Relaxed structures: GeSiO4

Biaxial strain was applied to GeSiO4 in the (001) plane. Positive strain is tensile. Indices refer to the conventional cell of the ordered crystal (C2). The atoms and the rest of the lattice relaxed, so that the only stress is the imposed one.

GeSiO4 (C2), relaxed in LDA (VASP):
{"group": "C2", "cell": {"a": 4.889, "b": 8.876, "c": 8.261, "beta": 91.03}, "sites": [["Ge", "4c", 0.1172, 0.3362, 0.1935], ["O", "2a", 0, 0.3698, 0], ["O", "2b", 0, 0.652, 0.5], ["O", "4c", 0.1287, 0.7003, 0.808], ["O", "4c", 0.1468, 0.2888, 0.6791], ["O", "4c", 0.2438, 0.003, 0.7333], ["Si", "4c", 0.1174, 0.6607, 0.3202]]}

GeSiO4 (C2), -1.6% biaxial strain in the (001) plane, relaxed in LDA (VASP):
{"group": "C2", "cell": {"a": 4.814, "b": 8.73, "c": 8.3, "beta": 91.1}, "sites": [["Ge", "4c", 0.1186, 0.3366, 0.1924], ["O", "2a", 0, 0.3723, 0], ["O", "2b", 0, 0.6495, 0.5], ["O", "4c", 0.1314, 0.6941, 0.808], ["O", "4c", 0.1499, 0.295, 0.6786], ["O", "4c", 0.2297, 0.0031, 0.7331], ["Si", "4c", 0.1194, 0.6602, 0.3214]]}

GeSiO4 (C2), -0.8% biaxial strain in the (001) plane, relaxed in LDA (VASP):
{"group": "C2", "cell": {"a": 4.853, "b": 8.801, "c": 8.283, "beta": 91.09}, "sites": [["Ge", "4c", 0.1175, 0.3364, 0.193], ["O", "2a", 0, 0.3712, 0], ["O", "2b", 0, 0.6508, 0.5], ["O", "4c", 0.1308, 0.697, 0.8079], ["O", "4c", 0.149, 0.2921, 0.679], ["O", "4c", 0.2369, 0.003, 0.7331], ["Si", "4c", 0.1181, 0.6605, 0.3208]]}

GeSiO4 (C2), +0.8% biaxial strain in the (001) plane, relaxed in LDA (VASP):
{"group": "C2", "cell": {"a": 4.931, "b": 8.943, "c": 8.254, "beta": 91.05}, "sites": [["Ge", "4c", 0.1152, 0.3359, 0.1941], ["O", "2a", 0, 0.3686, 0], ["O", "2b", 0, 0.6538, 0.5], ["O", "4c", 0.129, 0.7031, 0.8075], ["O", "4c", 0.1466, 0.2858, 0.68], ["O", "4c", 0.2476, 0.5029, 0.2669], ["Si", "4c", 0.1152, 0.661, 0.3197]]}

GeSiO4 (C2), +1.6% biaxial strain in the (001) plane, relaxed in LDA (VASP):
{"group": "C2", "cell": {"a": 4.97, "b": 9.014, "c": 8.246, "beta": 91.06}, "sites": [["Ge", "4c", 0.1134, 0.3356, 0.1946], ["O", "2a", 0, 0.3675, 0], ["O", "2b", 0, 0.6556, 0.5], ["O", "4c", 0.1287, 0.7062, 0.8071], ["O", "4c", 0.1461, 0.2825, 0.6809], ["O", "4c", 0.2388, 0.5028, 0.2672], ["Si", "4c", 0.1132, 0.6613, 0.3192]]}

GeSiO4 (C2), +1.6% biaxial strain in the (001) plane, other dimensions held, relaxed in LDA (VASP):
{"group": "C2", "cell": {"a": 4.97, "b": 9.014, "c": 8.27, "beta": 91.07}, "sites": [["Ge", "4c", 0.1115, 0.3357, 0.1945], ["O", "2a", 0, 0.3676, 0], ["O", "2b", 0, 0.6556, 0.5], ["O", "4c", 0.1316, 0.7057, 0.8062], ["O", "4c", 0.1488, 0.283, 0.6818], ["O", "4c", 0.237, 0.5028, 0.2672], ["Si", "4c", 0.1114, 0.6613, 0.3193]]}
